Crystal record: ZrSi3C2Ge2 (R3m)

This crystal was built from SnSi3C2Ge2 (R3m; itself made from SiC by substitution) by replacing Sn by Zr.

VASP relaxed the cell in rev-vdW-DF2, with PBE PAW potentials (C, Si, Ge_d, Zr_sv), a 520 eV cutoff, Gaussian smearing of 0.1 eV.

Computing times, on virtual CPUs of a shared server
Method | k-points | One run
rev-vdW-DF2 (VASP) | 13×13×13 | 2.2 min on 8 CPUs
r2SCAN+rVV10 (VASP) | 13×13×13 | 8.2 min on 6 CPUs
One run is the wall time to compute the 8-atom cell from scratch, at fixed geometry with those k-points, plus any analysis of its bands, orbitals and charges, which differs between methods.

A machine-learned potential finds that this structure, once disturbed, distorts and gains at least 88 meV per atom. The density of states is a broadened average over interpolated bands, and can be 20% or more from the value at the Fermi level itself. The formation energy's elemental references include diamond-cubic C.

Property | rev-vdW-DF2
Formation energy (eV/atom) | 0.107
Volume per atom (Å³) | 15.18
Density of states at E_F (states/eV per atom) | 0.40

It has no band gap in rev-vdW-DF2, and the states at the Fermi level are mainly Zr d and Ge p. The tight-binding model GFN1-xTB has no result, as it relaxes the crystal to another structure.

In rev-vdW-DF2 it is unstable against its elements.

data_ZrSi3C2Ge2
_symmetry_space_group_name_H-M 'R3m'
_symmetry_Int_Tables_number 160
_cell_length_a 3.085
_cell_length_b 3.085
_cell_length_c 44.211
_cell_angle_alpha 90
_cell_angle_beta 90
_cell_angle_gamma 120
loop_
_atom_site_label
_atom_site_fract_x
_atom_site_fract_y
_atom_site_fract_z
C1 0 0 0.5101
C2 0 0 0.2335
Si1 0 0 0.0608
Si2 0 0 0.8303
Si3 0 0 0.5546
Ge1 0 0 0.0031
Ge2 0 0 0.7737
Zr1 0 0 0.2838